Monoclinic Nb3CN2 from first principles

The starting structure is that of NbN (P-6m2), with 1/3 of the N replaced by C in one ordered arrangement.

How was it computed?
Structure relaxed by r2SCAN in our DFT code. Relaxed separately: PBEsol (our DFT code).

Computing times, on virtual CPUs of a shared AMD EPYC server
Method | k-points | One run
r2SCAN (our DFT code) | 13×13×6 | 1.9 min on 1 CPU
PBEsol (our DFT code) | 13×13×6 | 56 s on 1 CPU
TPSS (VASP) | 13×13×6 | not given
HSE06 (our DFT code) | 11×11×5 | 61 s on 4 CPUs
PBEsol+DMFT (w2dynamics) | 12×12×6 | not given
One run is the wall time to compute the 6-atom cell from scratch, at fixed geometry with those k-points, plus any analysis of its bands, orbitals and charges, which differs between methods. DMFT's k-points and times are for primitive cells, which can have fewer atoms, and one run covers its bands and all the iterations of its loop.

The formation energy's elemental references include diamond-cubic C. The plasma energy is the unscreened one, from the bands' slopes on the Fermi surface, which was sampled on a fine grid of its own, and not on the k-mesh. It is not the plasmon's energy, which is shifted by transitions between bands. Among metals that have been measured, Drude fits to optical data mostly come within 10% of such values for simple and noble metals. They are up to about 40% lower for transition metals and their compounds, and lower still for strongly correlated ones. The mean over directions is a root mean square. The resistivity is only the part that phonons cause in a perfect, ordered crystal, by the Boltzmann equation with harmonic phonons and no thermal expansion. In tests, half of 74 compounds measured 1.1 to 2 times r2SCAN's value, or 1.2 to 2.1 times PBEsol's, in part from their defects. A quarter measured more, carbides often several times as much, and a few about a third less than was computed. The mean over directions is the inverse of the mean conductivity, and is near a polycrystal's value.

Where are the atoms?
{"space_group": "Cm (No. 8)", "abc_angstrom": [7.717, 2.988, 5.91], "angles": [90, 103.13, 90], "sites": [["C", "2a", 0.7768, 0, 0.4458], ["N", "2a", 0.1119, 0, 0.7798], ["N", "2a", 0.4446, 0, 0.1078], ["Nb", "2a", 0.3875, 0, 0.7212], ["Nb", "2a", 0.0562, 0, 0.3893], ["Nb", "2a", 0.723, 0, 0.0561]]}

What is known of its stability?
At 0 K, r2SCAN finds no imaginary vibration in a supercell of 300 atoms.

What does the calculation predict?
Property | Method and value
Formation energy (eV/atom) | r2SCAN gives −1.002, PBEsol gives −0.989
Volume per atom (Å³) | r2SCAN gives 11.06, PBEsol gives 10.84
Resistivity from phonons at 300 K (mean over directions), in μΩ cm | r2SCAN gives 24.8, PBEsol gives 20.1
Drude plasma energy (mean over directions), in eV | r2SCAN gives 3.74, PBEsol gives 3.76

It has no band gap in r2SCAN, and the states at the Fermi level are mainly Nb d. It has none in HSE06 either. Dynamical mean-field theory (PBEsol+DMFT in w2dynamics; U = 3.1 eV and J = 0.48 eV on Nb d; a static U of 6 eV on N p) describes the paramagnet at 600 K. Such results depend on U and J, and some true Mott insulators stay metals. The paramagnet is a Fermi liquid. It has a mass enhancement of 1.1 and no large unscreened d moment.